Relaxed structures: WPt2Se3Te3

In WPt2Se3Te3 at 4 GPa, every Pt atom was replaced by Zr or Hf. Each began in the structure of WPt2Se3Te3, and the atoms and the lattice relaxed at 4 GPa within its symmetry.

WPt2Se3Te3 (Cm), at 4 GPa, relaxed in rev-vdW-DF2 (CP2K):
{"group": "Cm", "cell": {"a": 20.019, "b": 3.735, "c": 5.501, "beta": 90.71}, "sites": [["Pt", "2a", 0.0012, 0, 0.0166], ["Pt", "2a", 0.1651, 0.5, 0.9884], ["Se", "2a", 0.1063, 0, 0.7601], ["Se", "2a", 0.2261, 0, 0.2188], ["Se", "2a", 0.4435, 0, 0.763], ["Te", "2a", 0.0608, 0.5, 0.2924], ["Te", "2a", 0.2726, 0.5, 0.6887], ["Te", "2a", 0.3898, 0.5, 0.2914], ["W", "2a", 0.3346, 0, 0.9806]]}

WZr2Se3Te3 (Cm), at 4 GPa, relaxed in r2SCAN+rVV10 (our DFT code):
{"group": "Cm", "cell": {"a": 18.876, "b": 3.632, "c": 6.242, "beta": 91.48}, "sites": [["Se", "2a", 0.1114, 0, 0.7443], ["Se", "2a", 0.2274, 0, 0.2667], ["Se", "2a", 0.437, 0, 0.7389], ["Te", "2a", 0.0583, 0.5, 0.2952], ["Te", "2a", 0.2801, 0.5, 0.6986], ["Te", "2a", 0.386, 0.5, 0.2774], ["W", "2a", 0.327, 0, 0.9967], ["Zr", "2a", 0.1741, 0.5, 0.0009], ["Zr", "2a", 0.4987, 0.5, 0.9812]]}

WZr2Se3Te3 (Cm), at 4 GPa, relaxed in rVV10 (our DFT code):
{"group": "Cm", "cell": {"a": 19.086, "b": 3.659, "c": 6.327, "beta": 91.45}, "sites": [["Se", "2a", 0.1123, 0, 0.7397], ["Se", "2a", 0.2261, 0, 0.2717], ["Se", "2a", 0.4365, 0, 0.7419], ["Te", "2a", 0.0583, 0.5, 0.2971], ["Te", "2a", 0.2796, 0.5, 0.6959], ["Te", "2a", 0.387, 0.5, 0.2752], ["W", "2a", 0.324, 0, 0.9989], ["Zr", "2a", 0.0015, 0, 0.9783], ["Zr", "2a", 0.1745, 0.5, 0.0013]]}

WHf2Se3Te3 (Cm), at 4 GPa, relaxed in r2SCAN+rVV10 (our DFT code):
{"group": "Cm", "cell": {"a": 18.818, "b": 3.613, "c": 6.255, "beta": 91.51}, "sites": [["Hf", "2a", 0.1741, 0.5, 0.0004], ["Hf", "2a", 0.4988, 0.5, 0.9822], ["Se", "2a", 0.1112, 0, 0.749], ["Se", "2a", 0.2264, 0, 0.2635], ["Se", "2a", 0.438, 0, 0.7426], ["Te", "2a", 0.0587, 0.5, 0.2911], ["Te", "2a", 0.2793, 0.5, 0.6989], ["Te", "2a", 0.3867, 0.5, 0.276], ["W", "2a", 0.3267, 0, 0.9963]]}

WHf2Se3Te3 (Cm), at 4 GPa, relaxed in rVV10 (our DFT code):
{"group": "Cm", "cell": {"a": 19.055, "b": 3.643, "c": 6.335, "beta": 91.47}, "sites": [["Hf", "2a", 0.0011, 0, 0.9795], ["Hf", "2a", 0.1746, 0.5, 0.0008], ["Se", "2a", 0.1121, 0, 0.7447], ["Se", "2a", 0.2254, 0, 0.2689], ["Se", "2a", 0.4375, 0, 0.7444], ["Te", "2a", 0.0588, 0.5, 0.2933], ["Te", "2a", 0.2791, 0.5, 0.6959], ["Te", "2a", 0.3874, 0.5, 0.2743], ["W", "2a", 0.324, 0, 0.9982]]}

WHf2Se3Te3 (Cm), at 4 GPa, relaxed in rev-vdW-DF2 (CP2K):
{"group": "Cm", "cell": {"a": 18.819, "b": 3.625, "c": 6.333, "beta": 91.99}, "sites": [["Hf", "2a", 0.1736, 0.5, 0.9997], ["Hf", "2a", 0.4985, 0.5, 0.9836], ["Se", "2a", 0.1102, 0, 0.7482], ["Se", "2a", 0.227, 0, 0.2618], ["Se", "2a", 0.4379, 0, 0.7423], ["Te", "2a", 0.0596, 0.5, 0.2931], ["Te", "2a", 0.278, 0.5, 0.6973], ["Te", "2a", 0.3879, 0.5, 0.2783], ["W", "2a", 0.3273, 0, 0.9957]]}
